Relaxed structures: BaSn2Te3

Films of BaSn2Te3 were cut with (001), (010) or (100) faces. Each has the bulk's composition, and bare surfaces. Indices refer to the conventional cell of the ordered crystal (C2/c). On the cubic axes of the simpler crystal in which Sn and Ba aren't told apart, (001) is of the type {210}, (010) is of the type {100} and (100) is of the type {110}. The in-plane lattice was held at the bulk's, and all atoms relaxed.

BaSn2Te3 (C2/c), relaxed in HSE06 (our DFT code):
{"group": "C2/c", "cell": {"a": 14.862, "b": 6.786, "c": 9.324, "beta": 108.37}, "sites": [["Ba", "4e", 0, 0.0006, 0.25], ["Sn", "8f", 0.163, 0.4709, 0.5818], ["Te", "4e", 0, 0.5, 0.25], ["Te", "8f", 0.1808, 0.0316, 0.5928]]}

BaSn2Te3 (C2/c), relaxed in PBEsol (our DFT code):
{"group": "C2/c", "cell": {"a": 14.695, "b": 6.581, "c": 9.156, "beta": 108.18}, "sites": [["Ba", "4e", 0, 0.0006, 0.75], ["Sn", "8f", 0.1641, 0.4845, 0.5823], ["Te", "4e", 0, 0.4992, 0.25], ["Te", "8f", 0.1818, 0.0075, 0.5912]]}

BaSn2Te3 (C2/c), relaxed in r2SCAN (our DFT code):
{"group": "C2/c", "cell": {"a": 14.898, "b": 6.816, "c": 9.348, "beta": 108.39}, "sites": [["Ba", "4e", 0, 0.0006, 0.25], ["Sn", "8f", 0.1628, 0.469, 0.5817], ["Te", "4e", 0, 0.5, 0.25], ["Te", "8f", 0.1809, 0.0314, 0.5928]]}

The (001) surface of BaSn2Te3 (C2/c), 8.7 Å film, relaxed in HSE06 (our DFT code):
12
Lattice="8.1694 -0.0599 0 -2.7744 6.1948 0 0 0 20.2667" pbc="T T F"
Te 0.819 0.579 6.577
Sn -0.722 3.049 6.842
Ba 3.477 5.171 7.768
Te 4.899 2.066 7.854
Sn 2.084 0.765 9.244
Te 0.504 4.099 9.42
Te 5.013 5.809 10.847
Sn 6.207 2.948 11.023
Te 3.393 1.648 12.413
Ba 2.04 4.737 12.499
Sn 0.845 0.724 13.425
Te -0.697 3.194 13.689

The (001) surface of BaSn2Te3 (C2/c), 8.7 Å film, relaxed in PBEsol (our DFT code):
12
Lattice="8.0508 0.0001 0 -2.69 6.0063 0 0 0 20.2667" pbc="T T F"
Te 0.821 0.53 6.57
Sn -0.701 3.016 6.964
Ba 3.418 5.051 7.704
Te 4.817 2.057 8.049
Sn 2.037 0.839 9.274
Te 0.611 3.911 9.512
Te 4.897 5.767 10.755
Sn 6.162 2.833 10.993
Te 3.381 1.615 12.217
Ba 2.09 4.627 12.563
Sn 0.849 0.655 13.303
Te -0.673 3.141 13.697

The (001) surface of BaSn2Te3 (C2/c), 8.7 Å film, relaxed in r2SCAN (our DFT code):
12
Lattice="8.1916 -0.0655 0 -2.786 6.2207 0 0 0 20.2667" pbc="T T F"
Te 0.831 0.591 6.576
Sn -0.711 3.061 6.847
Ba 3.474 5.182 7.736
Te 4.913 2.071 7.837
Sn 2.109 0.752 9.244
Te 0.51 4.122 9.431
Te 5.016 5.821 10.835
Sn 6.203 2.971 11.023
Te 3.399 1.651 12.429
Ba 2.052 4.761 12.531
Sn 0.831 0.727 13.42
Te -0.711 3.197 13.69

The (001) surface of BaSn2Te3 (C2/c), 8.7 Å film, relaxed in LDA (SIESTA):
12
Lattice="7.998 0.0051 0 -2.6687 5.9587 0 0 0 20.2667" pbc="T T F"
Te 0.84 0.528 6.573
Sn -0.675 3.024 6.989
Ba 3.381 5.032 7.665
Te 4.772 2.068 8.064
Sn 2.046 0.841 9.292
Te 0.656 3.885 9.548
Te 4.822 5.722 10.719
Sn 6.1 2.808 10.974
Te 3.375 1.581 12.202
Ba 2.097 4.575 12.602
Sn 0.824 0.619 13.278
Te -0.691 3.115 13.694

The (010) surface of BaSn2Te3 (C2/c), 9.9 Å film, relaxed in HSE06 (our DFT code):
36
Lattice="14.8486 -0.0281 0 -2.8969 8.8631 0 0 0 19.7865" pbc="T T F"
Te -0.724 2.216 6.519
Ba 6.7 2.202 6.534
Te -2.173 6.647 6.519
Ba 5.252 6.633 6.534
Te 9.85 0.784 6.7
Te 3.55 3.619 6.7
Te 8.401 5.216 6.702
Te 2.102 8.051 6.702
Sn 2.155 0.708 6.84
Sn 11.245 3.695 6.84
Sn 0.707 5.139 6.84
Sn 9.796 8.128 6.84
Sn 9.554 0.685 9.893
Te 2.425 0.798 9.893
Ba -0.724 2.216 9.893
Te 6.7 2.202 9.893
Te 10.976 3.606 9.893
Sn 3.847 3.718 9.893
Sn 8.105 5.116 9.894
Te 0.976 5.229 9.893
Ba -2.173 6.647 9.893
Te 5.252 6.633 9.893
Te 9.527 8.037 9.893
Sn 2.398 8.15 9.894
Sn 2.156 0.707 12.946
Sn 11.244 3.696 12.946
Sn 0.707 5.139 12.946
Sn 9.796 8.127 12.946
Te 9.849 0.784 13.085
Te 3.551 3.619 13.085
Te 8.401 5.216 13.087
Te 2.102 8.051 13.087
Te -0.724 2.216 13.268
Ba 6.7 2.202 13.253
Te -2.173 6.647 13.267
Ba 5.252 6.633 13.253

The (010) surface of BaSn2Te3 (C2/c), 9.9 Å film, relaxed in PBEsol (our DFT code):
36
Lattice="14.6916 0.0001 0 -2.8497 8.7015 0 0 0 19.7865" pbc="T T F"
Te -0.712 2.175 6.532
Te -2.137 6.526 6.532
Ba 6.633 2.175 6.564
Ba 5.209 6.526 6.563
Te 9.748 0.79 6.737
Te 3.519 3.561 6.737
Te 8.323 5.141 6.735
Te 2.094 7.912 6.735
Sn 2.125 0.695 6.869
Sn 11.142 3.655 6.869
Sn 0.7 5.047 6.869
Sn 9.717 8.006 6.869
Sn 9.451 0.689 9.892
Te 2.401 0.789 9.893
Ba -0.712 2.175 9.893
Te 6.633 2.175 9.893
Te 10.866 3.562 9.893
Sn 3.816 3.661 9.892
Sn 8.026 5.04 9.894
Te 0.976 5.14 9.893
Ba -2.137 6.526 9.893
Te 5.209 6.526 9.893
Te 9.441 7.913 9.893
Sn 2.391 8.012 9.894
Sn 2.125 0.696 12.918
Sn 11.142 3.655 12.918
Sn 0.7 5.046 12.918
Sn 9.717 8.006 12.918
Te 8.323 5.141 13.05
Te 2.094 7.912 13.05
Te 9.748 0.79 13.052
Te 3.519 3.561 13.052
Ba 6.633 2.175 13.223
Ba 5.209 6.526 13.223
Te -0.712 2.175 13.254
Te -2.137 6.526 13.254

The (010) surface of BaSn2Te3 (C2/c), 9.9 Å film, relaxed in r2SCAN (our DFT code):
36
Lattice="14.8831 -0.029 0 -2.9041 8.8874 0 0 0 19.7865" pbc="T T F"
Te -0.726 2.222 6.506
Ba 6.716 2.207 6.519
Te -2.178 6.666 6.506
Ba 5.263 6.651 6.518
Te 9.872 0.786 6.695
Te 3.559 3.629 6.695
Te 8.421 5.23 6.692
Te 2.106 8.072 6.692
Sn 2.158 0.708 6.838
Sn 11.273 3.707 6.838
Sn 0.706 5.153 6.838
Sn 9.821 8.149 6.838
Sn 9.572 0.685 9.894
Te 2.43 0.8 9.893
Ba -0.726 2.222 9.893
Te 6.716 2.207 9.893
Te 11.001 3.615 9.893
Sn 3.859 3.73 9.894
Sn 8.12 5.129 9.893
Te 0.978 5.244 9.893
Ba -2.178 6.666 9.894
Te 5.263 6.651 9.893
Te 9.549 8.059 9.893
Sn 2.407 8.174 9.893
Sn 2.158 0.709 12.948
Sn 11.273 3.705 12.948
Sn 0.706 5.151 12.948
Sn 9.821 8.151 12.948
Te 9.873 0.786 13.095
Te 3.558 3.629 13.095
Te 8.42 5.229 13.092
Te 2.107 8.073 13.092
Te -0.726 2.222 13.28
Ba 6.716 2.207 13.268
Te -2.178 6.666 13.281
Ba 5.263 6.651 13.268

The (010) surface of BaSn2Te3 (C2/c), 9.9 Å film, relaxed in LDA (SIESTA):
36
Lattice="14.6021 -0.0077 0 -2.837 8.6578 0 0 0 19.7865" pbc="T T F"
Te -0.709 2.164 6.532
Te -2.128 6.493 6.532
Ba 6.592 2.161 6.588
Ba 5.173 6.489 6.588
Te 9.678 0.777 6.742
Te 3.506 3.544 6.742
Te 8.259 5.106 6.742
Te 2.087 7.873 6.742
Sn 2.109 0.69 6.86
Sn 11.074 3.632 6.86
Sn 0.691 5.018 6.86
Sn 9.656 7.961 6.86
Sn 9.398 0.682 9.893
Te 2.373 0.779 9.893
Ba -0.709 2.164 9.894
Te 6.592 2.161 9.893
Te 10.81 3.542 9.893
Sn 3.785 3.639 9.893
Sn 7.98 5.011 9.893
Te 0.955 5.108 9.893
Ba -2.128 6.493 9.893
Te 5.173 6.489 9.893
Te 9.392 7.871 9.893
Sn 2.367 7.968 9.893
Sn 2.109 0.689 12.927
Sn 11.074 3.632 12.927
Sn 0.691 5.019 12.927
Sn 9.656 7.96 12.927
Te 9.678 0.777 13.044
Te 3.506 3.544 13.044
Te 8.26 5.106 13.045
Te 2.087 7.873 13.045
Ba 6.592 2.161 13.198
Ba 5.173 6.489 13.199
Te -0.709 2.164 13.255
Te -2.128 6.493 13.255

The (100) surface of BaSn2Te3 (C2/c), 14.0 Å film, relaxed in HSE06 (our DFT code):
24
Lattice="6.7877 0 0 0 9.3245 0 0 0 25.0563" pbc="T T F"
Te 2.401 2.373 6.315
Te 4.386 7.035 6.315
Sn 6.614 2.275 7.272
Sn 0.174 6.938 7.272
Ba 3.501 0.076 8.554
Ba 3.286 4.739 8.554
Te 6.683 4.594 9.271
Te 0.105 9.256 9.271
Te 3.218 2.379 11.402
Te 3.57 7.041 11.402
Sn 0.205 2.342 11.617
Sn 6.583 7.004 11.617
Sn 3.599 4.643 13.439
Sn 3.189 9.305 13.439
Te 6.612 4.606 13.655
Te 0.176 9.268 13.655
Te 3.289 2.39 15.786
Te 3.498 7.053 15.786
Ba 6.68 2.246 16.503
Ba 0.108 6.908 16.503
Sn 3.568 0.047 17.785
Sn 3.22 4.709 17.785
Te 5.795 4.612 18.741
Te 0.993 9.274 18.741

The (100) surface of BaSn2Te3 (C2/c), 14.0 Å film, relaxed in PBEsol (our DFT code):
24
Lattice="6.5812 0 0 0 9.1562 0 0 0 25.0563" pbc="T T F"
Te 2.232 2.293 6.311
Te 4.349 6.872 6.311
Sn 6.301 2.28 7.418
Sn 0.28 6.858 7.418
Ba 3.31 0.008 8.525
Ba 3.272 4.587 8.525
Te 6.562 4.569 9.406
Te 0.019 9.147 9.406
Te 3.239 2.292 11.352
Te 3.342 6.87 11.352
Sn 0.117 2.289 11.674
Sn 6.464 6.867 11.674
Sn 3.408 4.57 13.383
Sn 3.174 9.148 13.383
Te 6.53 4.567 13.704
Te 0.051 9.145 13.704
Te 3.272 2.29 15.65
Te 3.31 6.868 15.65
Ba 6.562 2.272 16.531
Ba 0.019 6.85 16.531
Sn 3.57 0 17.638
Sn 3.011 4.578 17.638
Te 5.523 4.565 18.746
Te 1.059 9.143 18.746

The (100) surface of BaSn2Te3 (C2/c), 14.0 Å film, relaxed in r2SCAN (our DFT code):
24
Lattice="6.8161 0 0 0 9.3499 0 0 0 25.0563" pbc="T T F"
Te 2.311 2.361 6.289
Te 4.505 7.036 6.289
Sn 6.582 2.303 7.324
Sn 0.234 6.978 7.324
Ba 3.481 0.047 8.51
Ba 3.335 4.722 8.51
Te 6.745 4.632 9.313
Te 0.071 9.307 9.313
Te 3.243 2.37 11.372
Te 3.573 7.045 11.372
Sn 0.233 2.359 11.638
Sn 6.583 7.034 11.638
Sn 3.641 4.645 13.418
Sn 3.175 9.32 13.418
Te 6.651 4.633 13.684
Te 0.165 9.308 13.684
Te 3.337 2.372 15.744
Te 3.479 7.047 15.744
Ba 6.743 2.282 16.546
Ba 0.073 6.957 16.546
Sn 3.642 0.025 17.732
Sn 3.174 4.7 17.732
Te 5.719 4.643 18.767
Te 1.097 9.318 18.767

The (100) surface of BaSn2Te3 (C2/c), 14.0 Å film, relaxed in LDA (SIESTA):
24
Lattice="6.529 0 0 0 9.1108 0 0 0 25.0563" pbc="T T F"
Te 2.253 2.282 6.338
Te 4.276 6.838 6.338
Sn 6.249 2.268 7.422
Sn 0.28 6.824 7.422
Ba 3.283 0.008 8.546
Ba 3.246 4.564 8.546
Te 6.51 4.546 9.433
Te 0.019 9.102 9.433
Te 3.242 2.279 11.33
Te 3.287 6.834 11.33
Sn 0.08 2.273 11.689
Sn 6.449 6.829 11.689
Sn 3.345 4.551 13.367
Sn 3.184 9.106 13.367
Te 6.506 4.546 13.726
Te 0.023 9.101 13.726
Te 3.246 2.278 15.624
Te 3.283 6.834 15.624
Ba 6.51 2.261 16.51
Ba 0.019 6.816 16.51
Sn 3.544 0.001 17.635
Sn 2.985 4.556 17.635
Te 5.517 4.542 18.718
Te 1.012 9.098 18.718
